Relaxed structures: SiS2

In SiS2, one Si atom in 9 was replaced by V, Fe or Nb. All runs used one cell of 27 atoms, in which the atoms and the lattice relaxed.

SiS2 (P-3m1), relaxed in optPBE-vdW (VASP):
{"group": "P-3m1", "cell": {"a": 3.319, "c": 5.988}, "sites": [["S", "2d", "1/3", "2/3", 0.2219], ["Si", "1a", 0, 0, 0]]}

V substituting for Si in SiS2 (P-3m1), 1 in 9, spin-polarized, relaxed in r2SCAN+D3(BJ) (our DFT code):
{"group": "R-3m", "cell": {"a": 9.872, "c": 17.427}, "sites": [["S", "18h", 0.104, 0.552, 0.5908], ["S", "18h", 0.1102, 0.5551, 0.9251], ["S", "18h", 0.1111, 0.2221, 0.5917], ["Si", "6c", 0, 0, 0.3325], ["Si", "18f", 0, 0.3336, 0], ["V", "3a", 0, 0, 0]]}

V substituting for Si in SiS2 (P-3m1), 1 in 9, spin-polarized, relaxed in rVV10 (our DFT code):
{"group": "R-3m", "cell": {"a": 10.029, "c": 17.426}, "sites": [["S", "18h", 0.1049, 0.5525, 0.5899], ["S", "18h", 0.1102, 0.5551, 0.924], ["S", "18h", 0.1111, 0.2221, 0.5906], ["Si", "6c", 0, 0, 0.3325], ["Si", "18f", 0, 0.3337, 0], ["V", "3a", 0, 0, 0]]}

V substituting for Si in SiS2 (P-3m1), 1 in 9, spin-polarized, relaxed in optPBE-vdW (VASP):
{"group": "R-3m", "cell": {"a": 10.002, "c": 17.868}, "sites": [["S", "18h", 0.105, 0.5525, 0.5918], ["S", "18h", 0.1102, 0.5551, 0.9259], ["S", "18h", 0.1111, 0.2222, 0.5926], ["Si", "6c", 0, 0, 0.3325], ["Si", "18f", 0, 0.3337, 0], ["V", "3a", 0, 0, 0]]}

Fe substituting for Si in SiS2 (P-3m1), 1 in 9, spin-polarized, relaxed in r2SCAN+D3(BJ) (our DFT code):
{"group": "R-3m", "cell": {"a": 9.83, "c": 17.445}, "sites": [["Fe", "3a", 0, 0, 0], ["S", "18h", 0.1102, 0.5551, 0.593], ["S", "18h", 0.1108, 0.2215, 0.5913], ["S", "18h", 0.111, 0.5555, 0.9249], ["Si", "6c", 0, 0, 0.3333], ["Si", "18f", 0, 0.3335, 0]]}

Fe substituting for Si in SiS2 (P-3m1), 1 in 9, spin-polarized, relaxed in rVV10 (our DFT code):
{"group": "R-3m", "cell": {"a": 9.992, "c": 17.355}, "sites": [["Fe", "3a", 0, 0, 0], ["S", "18h", 0.1106, 0.2213, 0.5898], ["S", "18h", 0.1108, 0.5554, 0.5921], ["S", "18h", 0.111, 0.5555, 0.9235], ["Si", "6c", 0, 0, 0.3332], ["Si", "18f", 0, 0.3335, 0]]}

Fe substituting for Si in SiS2 (P-3m1), 1 in 9, spin-polarized, relaxed in optPBE-vdW (VASP):
{"group": "R-3m", "cell": {"a": 9.964, "c": 17.824}, "sites": [["Fe", "3a", 0, 0, 0], ["S", "18h", 0.1107, 0.2213, 0.5919], ["S", "18h", 0.1107, 0.5554, 0.594], ["S", "18h", 0.1109, 0.5554, 0.9255], ["Si", "6c", 0, 0, 0.3331], ["Si", "18f", 0, 0.3334, 0]]}

Nb substituting for Si in SiS2 (P-3m1), 1 in 9, spin-polarized, relaxed in r2SCAN+D3(BJ) (our DFT code):
{"group": "R3m", "cell": {"a": 9.944, "c": 17.542}, "sites": [["Nb", "3a", 0, 0, 0.9843], ["S", "9b", 0.0897, 0.5449, 0.5877], ["S", "9b", 0.1092, 0.5546, 0.9285], ["S", "9b", 0.1103, 0.2206, 0.5938], ["S", "9b", 0.219, 0.4379, 0.7415], ["S", "9b", 0.2216, 0.4433, 0.076], ["S", "9b", 0.222, 0.111, 0.7432], ["Si", "3a", 0, 0, 0.3356], ["Si", "3a", 0, 0, 0.6681], ["Si", "18c", 0.0036, 0.3354, 0.3359]]}

Nb substituting for Si in SiS2 (P-3m1), 1 in 9, spin-polarized, relaxed in rVV10 (our DFT code):
{"group": "R3m", "cell": {"a": 10.102, "c": 17.539}, "sites": [["Nb", "3a", 0, 0, 0.9789], ["S", "9b", 0.0902, 0.5451, 0.5853], ["S", "9b", 0.1089, 0.5545, 0.9276], ["S", "9b", 0.1098, 0.2197, 0.5926], ["S", "9b", 0.2205, 0.4411, 0.741], ["S", "9b", 0.2213, 0.4426, 0.0771], ["S", "9b", 0.2217, 0.1109, 0.7448], ["Si", "3a", 0, 0, 0.3358], ["Si", "3a", 0, 0, 0.6678], ["Si", "18c", 0.0046, 0.3363, 0.3363]]}

Nb substituting for Si in SiS2 (P-3m1), 1 in 9, spin-polarized, relaxed in optPBE-vdW (VASP):
{"group": "R3m", "cell": {"a": 10.075, "c": 17.964}, "sites": [["Nb", "3a", 0, 0, 0.9805], ["S", "9b", 0.0901, 0.545, 0.5877], ["S", "9b", 0.109, 0.5545, 0.9292], ["S", "9b", 0.11, 0.22, 0.5944], ["S", "9b", 0.2204, 0.4408, 0.7394], ["S", "9b", 0.2215, 0.443, 0.0751], ["S", "9b", 0.2218, 0.1109, 0.7427], ["Si", "3a", 0, 0, 0.3355], ["Si", "3a", 0, 0, 0.6679], ["Si", "18c", 0.0042, 0.336, 0.336]]}
